Computed properties of K2PbClF6 (Fm-3m)

K2PbClF6 was modelled from Cs2PbClF6 (Fm-3m) by replacing Cs by K.

Method
The geometry is from r2SCAN (VASP, 520 eV cutoff) under symmetry constraints. Values from PBEsol (ABINIT) and the machine-learned potential PET-MAD-S 1.6 follow a separate relaxation.

Computing times, on virtual CPUs of a shared Intel Xeon server
Method | k-points | One run
r2SCAN (VASP) | 6×6×6 | not given
PBEsol (ABINIT) | 6×6×6 | 3.4 min on 8 CPUs
TPSS (VASP) | 6×6×6 | not given
PET-MAD-S 1.6 | n/a | under 1 s on 1 CPU
One run is the wall time to compute the 10-atom cell from scratch, at fixed geometry with those k-points, plus any analysis of its bands, orbitals and charges, which differs between methods.

A machine-learned potential finds that this structure, once disturbed, distorts and gains at least 128 meV per atom. The density of states is a broadened average over interpolated bands, and can be 20% or more from the value at the Fermi level itself.

Structure
The crystal is cubic (Fm-3m). Its primitive cell in JSON:
{"lattice_angstrom": [[0.0, 4.7414, 4.7414], [4.7414, 0.0, 4.7414], [4.7414, 4.7414, 0.0]], "species": ["F", "F", "F", "F", "F", "F", "Cl", "K", "K", "Pb"], "fractional": [[0.2809, 0.7191, 0.7191], [0.2809, 0.7191, 0.2809], [0.7191, 0.2809, 0.7191], [0.7191, 0.7191, 0.2809], [0.2809, 0.2809, 0.7191], [0.7191, 0.2809, 0.2809], [0.0, 0.0, 0.0], [0.25, 0.25, 0.25], [0.75, 0.75, 0.75], [0.5, 0.5, 0.5]]}

Stability
At 0 K, local-orbital PBEsol in the program SIESTA finds it unstable, with imaginary vibration at the zone centre (down to 107i cm⁻¹).

Properties
Formation energy (eV/atom): r2SCAN gives −2.056, PBEsol gives −1.889, PET-MAD-S 1.6 gives −2.069
Volume per atom (Å³): r2SCAN gives 21.32, PBEsol gives 21.16, PET-MAD-S 1.6 gives 21.20
Density of states at E_F (states/eV per atom): r2SCAN gives 0.86, PBEsol gives 0.81
Highest phonon at Γ (cm⁻¹): PET-MAD-S 1.6 gives 496

It has no band gap in r2SCAN, and the states at the Fermi level are mainly Cl p and F p.